Ge2Si5C5 (Cm)

The starting structure is that of C (Fd-3m), with 5/12 of the C replaced by Si and 1/6 of the C replaced by Ge in one ordered arrangement.

The geometry is from PBE (420 eV cutoff) under symmetry constraints. Values from the machine-learned potential MACE-MPA-0 follow a separate relaxation.

Computing times, on virtual CPUs of a shared Intel Xeon (Granite Rapids) server
Method | k-points | One run
PBE | 9×9×5 | 3 min on 1 CPU
r2SCAN | 9×9×5 | 9.5 min on 1 CPU
MACE-MPA-0 | n/a | under 1 s on 1 CPU
One run is the wall time to compute the 12-atom cell from scratch, at fixed geometry with those k-points, plus any analysis of its bands, orbitals and charges, which differs between methods.

A machine-learned potential finds that this structure, once disturbed, distorts and gains at least 98 meV per atom. The density of states is a broadened average over interpolated bands, and can be 20% or more from the value at the Fermi level itself. The formation energy's elemental references include diamond-cubic C.

Method | Formation energy (eV/atom) | Volume per atom (Å³) | Bulk modulus (GPa) | Density of states within 0.4 eV of E_F (states/eV per atom)
PBE | 0.578 | 13.04 | n/a | 0.12
MACE-MPA-0 | 0.487 | 12.66 | 134 | n/a

It has no band gap in PBE, and the states at the Fermi level are mainly Si p, C p and C s. With 12×12×6 k-points in place of 9×9×5, PBE gives a density of states within 0.4 eV of E_F of 0.14 states/eV per atom.

At 0 K, MACE-MPA-0 finds no imaginary vibration in a supercell of 24 atoms. In PBE it is unstable against its elements.

{"space_group": "Cm (No. 8)", "abc_angstrom": [14.697, 3.281, 6.661], "angles": [90, 102.98, 90], "sites": [["C", "2a", 0.6898, 0, 0.8551], ["C", "2a", 0.3313, 0, 0.6696], ["C", "2a", 0.9997, 0, 0.5133], ["C", "2a", 0.7464, 0, 0.0892], ["C", "2a", 0.3148, 0, 0.1431], ["Si", "2a", 0.9961, 0, 0.0033], ["Si", "2a", 0.7627, 0, 0.6442], ["Si", "2a", 0.0746, 0, 0.3224], ["Si", "2a", 0.679, 0, 0.3092], ["Si", "2a", 0.3912, 0, 0.948], ["Ge", "2a", 0.1017, 0, 0.7927], ["Ge", "2a", 0.4127, 0, 0.4599]]}